Relaxed structures: SnTe3

In SnTe3, every Sn atom was replaced by Si, Ti, Ge or Zr. Each began in the structure of SnTe3, and the atoms and the lattice relaxed within its symmetry.

SnTe3 (P4/mmm), relaxed in r2SCAN (VASP):
{"group": "P4/mmm", "cell": {"a": 4.477, "c": 6.453}, "sites": [["Sn", "1a", 0, 0, 0], ["Te", "1b", 0, 0, 0.5], ["Te", "1c", 0.5, 0.5, 0], ["Te", "1d", 0.5, 0.5, 0.5]]}

SnTe3 (P4/mmm), relaxed in PBEsol (VASP):
{"group": "P4/mmm", "cell": {"a": 4.43, "c": 6.356}, "sites": [["Sn", "1a", 0, 0, 0], ["Te", "1b", 0, 0, 0.5], ["Te", "1c", 0.5, 0.5, 0], ["Te", "1d", 0.5, 0.5, 0.5]]}

SnTe3 (P4/mmm), relaxed in LDA (GPAW):
{"group": "P4/mmm", "cell": {"a": 4.388, "c": 6.289}, "sites": [["Sn", "1a", 0, 0, 0], ["Te", "1b", 0, 0, 0.5], ["Te", "1c", 0.5, 0.5, 0], ["Te", "1d", 0.5, 0.5, 0.5]]}

SnTe3 (P4/mmm), relaxed in revTPSS (VASP):
{"group": "P4/mmm", "cell": {"a": 4.455, "c": 6.405}, "sites": [["Sn", "1a", 0, 0, 0], ["Te", "1b", 0, 0, 0.5], ["Te", "1c", 0.5, 0.5, 0], ["Te", "1d", 0.5, 0.5, 0.5]]}

SnTe3 (P4/mmm), relaxed in SCAN+rVV10 (VASP):
{"group": "P4/mmm", "cell": {"a": 4.439, "c": 6.356}, "sites": [["Sn", "1a", 0, 0, 0], ["Te", "1b", 0, 0, 0.5], ["Te", "1c", 0.5, 0.5, 0], ["Te", "1d", 0.5, 0.5, 0.5]]}

SiTe3 (P4/mmm), unstable to distortion according to a learned potential, relaxed in PBEsol (VASP):
{"group": "P4/mmm", "cell": {"a": 4.295, "c": 6.089}, "sites": [["Si", "1a", 0, 0, 0], ["Te", "1b", 0, 0, 0.5], ["Te", "1c", 0.5, 0.5, 0], ["Te", "1d", 0.5, 0.5, 0.5]]}

SiTe3 (P4/mmm), unstable to distortion according to a learned potential, relaxed in LDA (GPAW):
{"group": "P4/mmm", "cell": {"a": 4.258, "c": 6.048}, "sites": [["Si", "1a", 0, 0, 0], ["Te", "1b", 0, 0, 0.5], ["Te", "1c", 0.5, 0.5, 0], ["Te", "1d", 0.5, 0.5, 0.5]]}

SiTe3 (P4/mmm), unstable to distortion according to a learned potential, relaxed in revTPSS (VASP):
{"group": "P4/mmm", "cell": {"a": 4.32, "c": 6.122}, "sites": [["Si", "1a", 0, 0, 0], ["Te", "1b", 0, 0, 0.5], ["Te", "1c", 0.5, 0.5, 0], ["Te", "1d", 0.5, 0.5, 0.5]]}

SiTe3 (P4/mmm), unstable to distortion according to a learned potential, relaxed in SCAN+rVV10 (VASP):
{"group": "P4/mmm", "cell": {"a": 4.307, "c": 6.099}, "sites": [["Si", "1a", 0, 0, 0], ["Te", "1b", 0, 0, 0.5], ["Te", "1c", 0.5, 0.5, 0], ["Te", "1d", 0.5, 0.5, 0.5]]}

TiTe3 (P4/mmm), spin-polarized, relaxed in LDA (GPAW):
{"group": "P4/mmm", "cell": {"a": 4.203, "c": 5.987}, "sites": [["Te", "1b", 0, 0, 0.5], ["Te", "1c", 0.5, 0.5, 0], ["Te", "1d", 0.5, 0.5, 0.5], ["Ti", "1a", 0, 0, 0]]}

TiTe3 (P4/mmm), spin-polarized, relaxed in revTPSS (VASP):
{"group": "P4/mmm", "cell": {"a": 4.291, "c": 6.069}, "sites": [["Te", "1b", 0, 0, 0.5], ["Te", "1c", 0.5, 0.5, 0], ["Te", "1d", 0.5, 0.5, 0.5], ["Ti", "1a", 0, 0, 0]]}

TiTe3 (P4/mmm), spin-polarized, relaxed in SCAN+rVV10 (VASP):
{"group": "P4/mmm", "cell": {"a": 4.293, "c": 6.112}, "sites": [["Te", "1b", 0, 0, 0.5], ["Te", "1c", 0.5, 0.5, 0], ["Te", "1d", 0.5, 0.5, 0.5], ["Ti", "1a", 0, 0, 0]]}

GeTe3 (P4/mmm), unstable to distortion according to a learned potential, relaxed in PBEsol (VASP):
{"group": "P4/mmm", "cell": {"a": 4.335, "c": 6.153}, "sites": [["Ge", "1a", 0, 0, 0], ["Te", "1b", 0, 0, 0.5], ["Te", "1c", 0.5, 0.5, 0], ["Te", "1d", 0.5, 0.5, 0.5]]}

GeTe3 (P4/mmm), unstable to distortion according to a learned potential, relaxed in LDA (GPAW):
{"group": "P4/mmm", "cell": {"a": 4.293, "c": 6.097}, "sites": [["Ge", "1a", 0, 0, 0], ["Te", "1b", 0, 0, 0.5], ["Te", "1c", 0.5, 0.5, 0], ["Te", "1d", 0.5, 0.5, 0.5]]}

GeTe3 (P4/mmm), unstable to distortion according to a learned potential, relaxed in revTPSS (VASP):
{"group": "P4/mmm", "cell": {"a": 4.362, "c": 6.193}, "sites": [["Ge", "1a", 0, 0, 0], ["Te", "1b", 0, 0, 0.5], ["Te", "1c", 0.5, 0.5, 0], ["Te", "1d", 0.5, 0.5, 0.5]]}

GeTe3 (P4/mmm), unstable to distortion according to a learned potential, relaxed in SCAN+rVV10 (VASP):
{"group": "P4/mmm", "cell": {"a": 4.338, "c": 6.151}, "sites": [["Ge", "1a", 0, 0, 0], ["Te", "1b", 0, 0, 0.5], ["Te", "1c", 0.5, 0.5, 0], ["Te", "1d", 0.5, 0.5, 0.5]]}

ZrTe3 (P4/mmm), unstable to distortion according to a learned potential, relaxed in PBEsol (VASP):
{"group": "P4/mmm", "cell": {"a": 4.259, "c": 6.125}, "sites": [["Te", "1b", 0, 0, 0.5], ["Te", "1c", 0.5, 0.5, 0], ["Te", "1d", 0.5, 0.5, 0.5], ["Zr", "1a", 0, 0, 0]]}

ZrTe3 (P4/mmm), unstable to distortion according to a learned potential, relaxed in LDA (GPAW):
{"group": "P4/mmm", "cell": {"a": 4.218, "c": 6.07}, "sites": [["Te", "1b", 0, 0, 0.5], ["Te", "1c", 0.5, 0.5, 0], ["Te", "1d", 0.5, 0.5, 0.5], ["Zr", "1a", 0, 0, 0]]}

ZrTe3 (P4/mmm), unstable to distortion according to a learned potential, relaxed in revTPSS (VASP):
{"group": "P4/mmm", "cell": {"a": 4.277, "c": 6.152}, "sites": [["Te", "1b", 0, 0, 0.5], ["Te", "1c", 0.5, 0.5, 0], ["Te", "1d", 0.5, 0.5, 0.5], ["Zr", "1a", 0, 0, 0]]}

ZrTe3 (P4/mmm), unstable to distortion according to a learned potential, relaxed in SCAN+rVV10 (VASP):
{"group": "P4/mmm", "cell": {"a": 4.28, "c": 6.155}, "sites": [["Te", "1b", 0, 0, 0.5], ["Te", "1c", 0.5, 0.5, 0], ["Te", "1d", 0.5, 0.5, 0.5], ["Zr", "1a", 0, 0, 0]]}

TiTe3 (P4/mmm), held on the lattice of SnTe3, spin-polarized, relaxed in r2SCAN (VASP):
{"group": "P4/mmm", "cell": {"a": 4.477, "c": 6.452}, "sites": [["Te", "1b", 0, 0, 0.5], ["Te", "1c", 0.5, 0.5, 0], ["Te", "1d", 0.5, 0.5, 0.5], ["Ti", "1a", 0, 0, 0]]}

TiTe3 (P4/mmm), held on the lattice of SnTe3, spin-polarized, relaxed in PBEsol (VASP):
{"group": "P4/mmm", "cell": {"a": 4.43, "c": 6.356}, "sites": [["Te", "1b", 0, 0, 0.5], ["Te", "1c", 0.5, 0.5, 0], ["Te", "1d", 0.5, 0.5, 0.5], ["Ti", "1a", 0, 0, 0]]}

TiTe3 (P4/mmm), held on the lattice of SnTe3, spin-polarized, relaxed in LDA (GPAW):
{"group": "P4/mmm", "cell": {"a": 4.389, "c": 6.289}, "sites": [["Te", "1b", 0, 0, 0.5], ["Te", "1c", 0.5, 0.5, 0], ["Te", "1d", 0.5, 0.5, 0.5], ["Ti", "1a", 0, 0, 0]]}

TiTe3 (P4/mmm), held on the lattice of SnTe3, spin-polarized, relaxed in revTPSS (VASP):
{"group": "P4/mmm", "cell": {"a": 4.455, "c": 6.405}, "sites": [["Te", "1b", 0, 0, 0.5], ["Te", "1c", 0.5, 0.5, 0], ["Te", "1d", 0.5, 0.5, 0.5], ["Ti", "1a", 0, 0, 0]]}

TiTe3 (P4/mmm), held on the lattice of SnTe3, spin-polarized, relaxed in SCAN+rVV10 (VASP):
{"group": "P4/mmm", "cell": {"a": 4.438, "c": 6.357}, "sites": [["Te", "1b", 0, 0, 0.5], ["Te", "1c", 0.5, 0.5, 0], ["Te", "1d", 0.5, 0.5, 0.5], ["Ti", "1a", 0, 0, 0]]}
